Relaxed structures: Ca3Au2AgTl3

Biaxial strain was applied to Ca3Au2AgTl3 in the (0001) plane. Positive strain is tensile. Indices refer to the conventional cell of the ordered crystal (P-62m). The atoms and the rest of the lattice relaxed, so that the only stress is the imposed one.

Ca3Au2AgTl3 (P-62m), -1.5% biaxial strain in the (0001) plane, relaxed in r2SCAN (VASP):
{"group": "P-62m", "cell": {"a": 8.014, "c": 3.921}, "sites": [["Ag", "1a", 0, 0, 0], ["Au", "2d", "1/3", "2/3", 0.5], ["Ca", "3f", 0, 0.5962, 0], ["Tl", "3g", 0, 0.2671, 0.5]]}

Ca3Au2AgTl3 (P-62m), -1.5% biaxial strain in the (0001) plane, relaxed in PBEsol (VASP):
{"group": "P-62m", "cell": {"a": 7.932, "c": 3.878}, "sites": [["Ag", "1a", 0, 0, 0], ["Au", "2d", "1/3", "2/3", 0.5], ["Ca", "3f", 0, 0.596, 0], ["Tl", "3g", 0, 0.2667, 0.5]]}

Ca3Au2AgTl3 (P-62m), +1.5% biaxial strain in the (0001) plane, relaxed in r2SCAN (VASP):
{"group": "P-62m", "cell": {"a": 8.258, "c": 3.804}, "sites": [["Ag", "1a", 0, 0, 0], ["Au", "2d", "1/3", "2/3", 0.5], ["Ca", "3f", 0, 0.5994, 0], ["Tl", "3g", 0, 0.2702, 0.5]]}

Ca3Au2AgTl3 (P-62m), +1.5% biaxial strain in the (0001) plane, relaxed in PBEsol (VASP):
{"group": "P-62m", "cell": {"a": 8.174, "c": 3.752}, "sites": [["Ag", "1a", 0, 0, 0], ["Au", "2d", "1/3", "2/3", 0.5], ["Ca", "3f", 0, 0.5996, 0], ["Tl", "3g", 0, 0.2703, 0.5]]}

Ca3Au2AgTl3 (P-62m), +3% biaxial strain in the (0001) plane, relaxed in r2SCAN (VASP):
{"group": "P-62m", "cell": {"a": 8.38, "c": 3.718}, "sites": [["Ag", "1a", 0, 0, 0], ["Au", "2d", "1/3", "2/3", 0.5], ["Ca", "3f", 0, 0.602, 0], ["Tl", "3g", 0, 0.2746, 0.5]]}

Ca3Au2AgTl3 (P-62m), +3% biaxial strain in the (0001) plane, relaxed in PBEsol (VASP):
{"group": "P-62m", "cell": {"a": 8.295, "c": 3.657}, "sites": [["Ag", "1a", 0, 0, 0], ["Au", "2d", "1/3", "2/3", 0.5], ["Ca", "3f", 0, 0.6023, 0], ["Tl", "3g", 0, 0.2751, 0.5]]}

Ca3Au2AgTl3 (P-62m), +3% biaxial strain in the (0001) plane, other dimensions held, relaxed in r2SCAN (VASP):
{"group": "P-62m", "cell": {"a": 8.38, "c": 3.856}, "sites": [["Ag", "1a", 0, 0, 0], ["Au", "2d", "1/3", "2/3", 0.5], ["Ca", "3f", 0, 0.5974, 0], ["Tl", "3g", 0, 0.2685, 0.5]]}

Ca3Au2AgTl3 (P-62m), +3% biaxial strain in the (0001) plane, other dimensions held, relaxed in PBEsol (VASP):
{"group": "P-62m", "cell": {"a": 8.295, "c": 3.809}, "sites": [["Ag", "1a", 0, 0, 0], ["Au", "2d", "1/3", "2/3", 0.5], ["Ca", "3f", 0, 0.5976, 0], ["Tl", "3g", 0, 0.2686, 0.5]]}
